Crystal record: Ga6AlP3Sb4 (R3m)

This crystal was modelled from Ga6AlP3As4 (R3m; itself made from GaAs by substitution) by replacing As by Sb.

How was it computed?
r2SCAN: meta-GGA DFT, gave the structure
HISS: hybrid DFT, at the r2SCAN geometry

Computing times, on virtual CPUs of a shared AMD EPYC server
Method | k-points | One run
r2SCAN | 9×9×9 | 3.2 min on 4 CPUs
HISS | 5×5×5 | 1.7 min on 8 CPUs
One run is the wall time to compute the 14-atom cell from scratch, at fixed geometry with those k-points, plus any analysis of its bands, orbitals and charges, which differs between methods.

Spin-orbit coupling is left out of the properties listed below, though the crystal holds Sb. The formation energy's elemental references include orthorhombic P. For the thermal conductivity, force constants were fitted to randomly displaced supercells, with k-meshes of their own, for the phonons' Boltzmann equation with three-phonon, four-phonon and isotope scattering. The crystal is perfect, ordered and at its 0 K volume, and conduction and scattering by electrons are left out. With r2SCAN or PBEsol, half of about 90 measured crystals came within a fifth and nine in ten within a factor of 2, not counting the softest and most anharmonic, for which no value is given. Where a gap was too narrow for Born charges, long-range dipole forces are left out, which in tests changed a value by up to about 10%. A random alloy can conduct several times less than an ordered one, and tens of times less if its masses differ widely. A learned potential lacks long-range dipole forces, and is typically 10 to 25% from DFT. HISS is a doubly range-separated hybrid on PBE, with exact exchange only at middle range.

What does the calculation predict?
Property | Method and value
Band gap (eV) | r2SCAN gives 0.00, HISS gives 0.24
Formation energy (eV/atom) | r2SCAN gives −0.278
Volume per atom (Å³) | r2SCAN gives 25.13
Mean lattice thermal conductivity at 300 K (W/(m K)) | r2SCAN gives 17.2

It has no band gap in r2SCAN. The machine-learned potential PET-OMAD-S disagrees on the mean lattice thermal conductivity at 300 K, giving 11.8 W/(m K).

What is known of its stability?
At 0 K, r2SCAN finds no imaginary vibration at the zone centre.

Where are the atoms?
The crystal is trigonal (R3m). Its primitive cell in fractional coordinates:
a, b, c = 4.14, 4.14, 23.829 Å; α, β, γ = 94.98°, 94.98°, 60°
Al 0.5713 0.5713 0.714
P 0.1027 0.1027 0.3081
P 0.3929 0.3929 0.1787
P 0.6832 0.6832 0.0496
Ga 0.0069 0.0069 0.0206
Ga 0.2892 0.2892 0.8677
Ga 0.8533 0.8533 0.5599
Ga 0.1358 0.1358 0.4074
Ga 0.4262 0.4262 0.2786
Ga 0.7165 0.7165 0.1496
Sb 0.9696 0.9696 0.9087
Sb 0.2522 0.2522 0.7565
Sb 0.5339 0.5339 0.6017
Sb 0.8163 0.8163 0.449